Monoclinic Ba3Pb3P4S16 from first principles

Ba3Pb3P4S16 was derived from Ba3Pb3V4S16 (C2/m; itself made from Ba3V2O8 by substitution) by replacing V by P.

How was it computed?
We optimised the atoms and lattice with plane-wave PBEsol in GPAW, keeping the symmetry. For comparison we relaxed it with the machine-learned potential PET-OMat-S.

Computing times, on virtual CPUs of a shared server
Method | k-points | One run
PBEsol (GPAW) | 3×3×2 | 5.5 min on 8 CPUs
PET-OMat-S | n/a | under 1 s on 1 CPU
One run is the wall time to compute the 26-atom cell from scratch, at fixed geometry with those k-points, plus any analysis of its bands, orbitals and charges, which differs between methods.

An atom moved by 2.0 Å as the cell relaxed, so its bonds may not be those that it was built with. The cell's proportions changed by 48% as it relaxed. A machine-learned potential finds that this structure, once disturbed, distorts and gains at least 60 meV per atom. Spin-orbit coupling is left out of the properties listed below, though the crystal holds Pb. The formation energy's elemental references include orthorhombic P and the S8 molecule.

Where are the atoms?
{"space_group": "C2/m (No. 12)", "abc_angstrom": [19.933, 6.763, 10.99], "angles": [90, 122.9, 90], "sites": [["S", "4i", 0.0064, 0, 0.291], ["S", "4i", 0.4815, 0, 0.1877], ["S", "8j", 0.3477, 0.2591, 0.264], ["S", "4i", 0.1749, 0, 0.0144], ["S", "8j", 0.141, 0.2599, 0.2125], ["S", "4i", 0.3386, 0, 0.507], ["P", "4i", 0.1125, 0, 0.7935], ["P", "4i", 0.5994, 0, 0.2691], ["Ba", "4i", 0.1841, 0, 0.5217], ["Ba", "2d", 0, 0.5, 0.5], ["Pb", "4i", 0.6886, 0, 0.0362], ["Pb", "2a", 0, 0, 0]]}

What does the calculation predict?
Band gap (eV): PBEsol gives 1.60
Formation energy (eV/atom): PBEsol gives −0.834, PET-OMat-S gives −0.806
Volume per atom (Å³): PBEsol gives 23.92, PET-OMat-S gives 25.98
Harmonic-mean electron mass (m_e): PBEsol gives 0.632

In PBEsol the gap is indirect; the valence edge is mainly S p.

What is known of its stability?
At 0 K, PET-OMat-S finds it unstable, with imaginary vibration at the zone centre (down to 67i cm⁻¹).